Relaxed structures: CuInO2

In CuInO2, every In atom was replaced by Al or Ga. Each began in the structure of CuInO2, and the atoms and the lattice relaxed within its symmetry.

CuInO2 (P63/mmc), relaxed in PBEsol:
{"group": "P6_3/mmc", "cell": {"a": 3.309, "c": 11.505}, "sites": [["Cu", "2c", "1/3", "2/3", 0.25], ["In", "2a", 0, 0, 0], ["O", "4f", "1/3", "2/3", 0.0919]]}

CuGaO2 (P63/mmc), held on the lattice of CuInO2, relaxed in PBEsol:
{"group": "P6_3/mmc", "cell": {"a": 3.309, "c": 11.506}, "sites": [["Cu", "2c", "1/3", "2/3", 0.25], ["Ga", "2a", 0, 0, 0], ["O", "4f", "1/3", "2/3", 0.0852]]}
